Relaxed structures: Hf3Ti3N4O6

Biaxial strain was applied to Hf3Ti3N4O6 in the (001) plane. Positive strain is tensile. Indices refer to the conventional cell of the ordered crystal (Cm). The atoms and the rest of the lattice relaxed, so that the only stress is the imposed one.

Hf3Ti3N4O6 (Cm), -1.2% biaxial strain in the (001) plane, relaxed in r2SCAN (VASP):
{"group": "Cm", "cell": {"a": 9.968, "b": 3.871, "c": 10.328, "beta": 90.28}, "sites": [["Hf", "2a", 0.1417, 0, 0.5675], ["Hf", "2a", 0.1461, 0, 0.9358], ["Hf", "2a", 0.1944, 0, 0.2487], ["N", "2a", 0.2056, 0.5, 0.9235], ["N", "2a", 0.2452, 0, 0.7465], ["N", "2a", 0.3061, 0, 0.4294], ["N", "2a", 0.313, 0, 0.0772], ["O", "2a", 0.0356, 0, 0.3821], ["O", "2a", 0.0408, 0, 0.1143], ["O", "2a", 0.1908, 0.5, 0.5741], ["O", "2a", 0.2589, 0.5, 0.2525], ["O", "2a", 0.4444, 0.5, 0.6135], ["O", "2a", 0.4517, 0.5, 0.8795], ["Ti", "2a", 0.3055, 0.5, 0.7595], ["Ti", "2a", 0.3585, 0.5, 0.0527], ["Ti", "2a", 0.3616, 0.5, 0.4431]]}

Hf3Ti3N4O6 (Cm), -1.2% biaxial strain in the (001) plane, relaxed in PBEsol (VASP):
{"group": "Cm", "cell": {"a": 9.932, "b": 3.862, "c": 10.277, "beta": 90.29}, "sites": [["Hf", "2a", 0.1416, 0, 0.5673], ["Hf", "2a", 0.1457, 0, 0.936], ["Hf", "2a", 0.1955, 0, 0.2485], ["N", "2a", 0.2051, 0.5, 0.9235], ["N", "2a", 0.2452, 0, 0.7469], ["N", "2a", 0.3066, 0, 0.4298], ["N", "2a", 0.3133, 0, 0.0763], ["O", "2a", 0.0356, 0, 0.3817], ["O", "2a", 0.0403, 0, 0.1149], ["O", "2a", 0.1915, 0.5, 0.5747], ["O", "2a", 0.2608, 0.5, 0.2522], ["O", "2a", 0.4441, 0.5, 0.614], ["O", "2a", 0.451, 0.5, 0.8791], ["Ti", "2a", 0.3039, 0.5, 0.7595], ["Ti", "2a", 0.3581, 0.5, 0.0521], ["Ti", "2a", 0.3616, 0.5, 0.4436]]}

Hf3Ti3N4O6 (Cm), +1.2% biaxial strain in the (001) plane, relaxed in r2SCAN (VASP):
{"group": "Cm", "cell": {"a": 10.211, "b": 3.965, "c": 10.161, "beta": 90.5}, "sites": [["Hf", "2a", 0.1434, 0, 0.5674], ["Hf", "2a", 0.1467, 0, 0.9348], ["Hf", "2a", 0.1951, 0, 0.2485], ["N", "2a", 0.2047, 0.5, 0.9238], ["N", "2a", 0.2476, 0, 0.747], ["N", "2a", 0.3059, 0, 0.4305], ["N", "2a", 0.3118, 0, 0.0761], ["O", "2a", 0.035, 0, 0.3817], ["O", "2a", 0.0404, 0, 0.114], ["O", "2a", 0.1903, 0.5, 0.5745], ["O", "2a", 0.2552, 0.5, 0.2521], ["O", "2a", 0.4458, 0.5, 0.6136], ["O", "2a", 0.4509, 0.5, 0.8801], ["Ti", "2a", 0.3049, 0.5, 0.7596], ["Ti", "2a", 0.3587, 0.5, 0.0532], ["Ti", "2a", 0.3636, 0.5, 0.4432]]}

Hf3Ti3N4O6 (Cm), +1.2% biaxial strain in the (001) plane, relaxed in PBEsol (VASP):
{"group": "Cm", "cell": {"a": 10.174, "b": 3.955, "c": 10.108, "beta": 90.53}, "sites": [["Hf", "2a", 0.1435, 0, 0.5672], ["Hf", "2a", 0.1464, 0, 0.935], ["Hf", "2a", 0.1959, 0, 0.2484], ["N", "2a", 0.2041, 0.5, 0.9239], ["N", "2a", 0.2481, 0, 0.7473], ["N", "2a", 0.3065, 0, 0.431], ["N", "2a", 0.3121, 0, 0.0752], ["O", "2a", 0.0349, 0, 0.3812], ["O", "2a", 0.0399, 0, 0.1145], ["O", "2a", 0.1907, 0.5, 0.5749], ["O", "2a", 0.2564, 0.5, 0.2518], ["O", "2a", 0.4457, 0.5, 0.6141], ["O", "2a", 0.4503, 0.5, 0.8797], ["Ti", "2a", 0.3036, 0.5, 0.7596], ["Ti", "2a", 0.3582, 0.5, 0.0526], ["Ti", "2a", 0.3637, 0.5, 0.4437]]}

Hf3Ti3N4O6 (Cm), +2.4% biaxial strain in the (001) plane, relaxed in r2SCAN (VASP):
{"group": "Cm", "cell": {"a": 10.332, "b": 4.012, "c": 10.091, "beta": 90.62}, "sites": [["Hf", "2a", 0.1444, 0, 0.5673], ["Hf", "2a", 0.147, 0, 0.9345], ["Hf", "2a", 0.1954, 0, 0.2483], ["N", "2a", 0.2044, 0.5, 0.9239], ["N", "2a", 0.2482, 0, 0.7473], ["N", "2a", 0.3056, 0, 0.431], ["N", "2a", 0.3109, 0, 0.0756], ["O", "2a", 0.0349, 0, 0.3815], ["O", "2a", 0.0404, 0, 0.1138], ["O", "2a", 0.1903, 0.5, 0.5749], ["O", "2a", 0.2541, 0.5, 0.2517], ["O", "2a", 0.4463, 0.5, 0.6136], ["O", "2a", 0.4501, 0.5, 0.8803], ["Ti", "2a", 0.3044, 0.5, 0.7597], ["Ti", "2a", 0.3587, 0.5, 0.0534], ["Ti", "2a", 0.3648, 0.5, 0.4433]]}

Hf3Ti3N4O6 (Cm), +2.4% biaxial strain in the (001) plane, relaxed in PBEsol (VASP):
{"group": "Cm", "cell": {"a": 10.294, "b": 4.002, "c": 10.037, "beta": 90.65}, "sites": [["Hf", "2a", 0.1445, 0, 0.5671], ["Hf", "2a", 0.1467, 0, 0.9345], ["Hf", "2a", 0.1961, 0, 0.2483], ["N", "2a", 0.2039, 0.5, 0.924], ["N", "2a", 0.2489, 0, 0.7476], ["N", "2a", 0.3062, 0, 0.4315], ["N", "2a", 0.3113, 0, 0.0747], ["O", "2a", 0.0347, 0, 0.381], ["O", "2a", 0.0398, 0, 0.1143], ["O", "2a", 0.1905, 0.5, 0.5751], ["O", "2a", 0.2549, 0.5, 0.2516], ["O", "2a", 0.4462, 0.5, 0.6141], ["O", "2a", 0.4497, 0.5, 0.88], ["Ti", "2a", 0.3033, 0.5, 0.7597], ["Ti", "2a", 0.3582, 0.5, 0.0528], ["Ti", "2a", 0.3648, 0.5, 0.4437]]}

Hf3Ti3N4O6 (Cm), +2.4% biaxial strain in the (001) plane, other dimensions held, relaxed in r2SCAN (VASP):
{"group": "Cm", "cell": {"a": 10.332, "b": 4.012, "c": 10.242, "beta": 90.4}, "sites": [["Hf", "2a", 0.1452, 0, 0.5672], ["Hf", "2a", 0.1473, 0, 0.9352], ["Hf", "2a", 0.1948, 0, 0.2483], ["N", "2a", 0.2054, 0.5, 0.9234], ["N", "2a", 0.2467, 0, 0.7473], ["N", "2a", 0.3048, 0, 0.43], ["N", "2a", 0.3098, 0, 0.0756], ["O", "2a", 0.0353, 0, 0.3823], ["O", "2a", 0.0403, 0, 0.113], ["O", "2a", 0.1912, 0.5, 0.5756], ["O", "2a", 0.2535, 0.5, 0.2511], ["O", "2a", 0.4464, 0.5, 0.6124], ["O", "2a", 0.4505, 0.5, 0.8807], ["Ti", "2a", 0.3047, 0.5, 0.7607], ["Ti", "2a", 0.3588, 0.5, 0.0527], ["Ti", "2a", 0.3653, 0.5, 0.4444]]}

Hf3Ti3N4O6 (Cm), +2.4% biaxial strain in the (001) plane, other dimensions held, relaxed in PBEsol (VASP):
{"group": "Cm", "cell": {"a": 10.294, "b": 4.002, "c": 10.188, "beta": 90.41}, "sites": [["Hf", "2a", 0.1453, 0, 0.567], ["Hf", "2a", 0.147, 0, 0.9353], ["Hf", "2a", 0.1956, 0, 0.2482], ["N", "2a", 0.2049, 0.5, 0.9236], ["N", "2a", 0.2473, 0, 0.7477], ["N", "2a", 0.3054, 0, 0.4304], ["N", "2a", 0.3101, 0, 0.0747], ["O", "2a", 0.0353, 0, 0.3819], ["O", "2a", 0.0397, 0, 0.1134], ["O", "2a", 0.1916, 0.5, 0.576], ["O", "2a", 0.2544, 0.5, 0.2508], ["O", "2a", 0.4464, 0.5, 0.6128], ["O", "2a", 0.4499, 0.5, 0.8803], ["Ti", "2a", 0.3035, 0.5, 0.7608], ["Ti", "2a", 0.3582, 0.5, 0.0522], ["Ti", "2a", 0.3654, 0.5, 0.4448]]}
